Triclinic B5P2AsBi2 from first principles

B5P2AsBi2 was modelled from B5P2AsSb2 (C2; itself made from BP by substitution) by rearranging the As and Sb atoms into a pattern of space group P1, then replacing Sb by Bi.

How was it computed?
HSE06: hybrid DFT (our DFT code), gave the structure
r2SCAN: meta-GGA DFT (our DFT code), relaxed for itself
PET-MAD-S 1.6: machine-learned potential, relaxed for itself

Computing times, on virtual CPUs of a shared AMD EPYC server
Method | k-points | One run
HSE06 (our DFT code) | 5×4×4 | 79 s on 2 CPUs
r2SCAN (our DFT code) | 7×5×5 | 1.7 min on 1 CPU
rSCAN (GPAW) | 7×5×5 | not given
HSE03 (our DFT code) | 4×3×3 | 77 s on 1 CPU
PET-MAD-S 1.6 | n/a | under 1 s on 1 CPU
One run is the wall time to compute the 10-atom cell from scratch, at fixed geometry with those k-points, plus any analysis of its bands, orbitals and charges, which differs between methods. Semilocal runs correct the energies, forces and stresses of HSE06 (our DFT code) and HSE03 (our DFT code) for a coarse k-mesh, and a single run's time leaves them out.

Spin-orbit coupling is left out of the properties listed below, though the crystal holds Bi. The formation energy's elemental references include orthorhombic P.

Where are the atoms?
The crystal is triclinic (P1). Its primitive cell in POSCAR format:
B5P2AsBi2
1.0
0.0008 -4.9277 -0.0012
0.028 -2.4625 5.4565
-5.5335 -2.463 -0.0283
B P Bi As
5 2 2 1
Direct
0.6022 0.8149 0.3587
0.2308 0.0058 0.0243
0.7274 0.2032 0.6108
0.4426 0.4023 0.1616
0.9921 0.5738 0.8448
0.3454 0.2985 0.912
0.5588 0.6987 0.0967
0.9537 0.4952 0.4953
0.1424 0.904 0.7087
0.7545 0.1036 0.287

What does the calculation predict?
Property | HSE06 | r2SCAN | PET-MAD-S 1.6
Band gap (eV) | 1.29 | 0.84 | n/a
Formation energy (eV/atom) | 0.181 | 0.185 | 0.207
Volume per atom (Å³) | 14.88 | 15.08 | 15.04
Bulk modulus (GPa) | 130 | 124 | 121
Harmonic-mean electron mass (m_e) | 0.263 | 0.271 | n/a
Harmonic-mean hole mass (m_e) | 0.35 | 0.33 | n/a

In HSE06 the gap is indirect.

What is known of its stability?
At 0 K, PBEsol in our DFT code finds no imaginary vibration at the zone centre. In HSE06 it is unstable against its elements.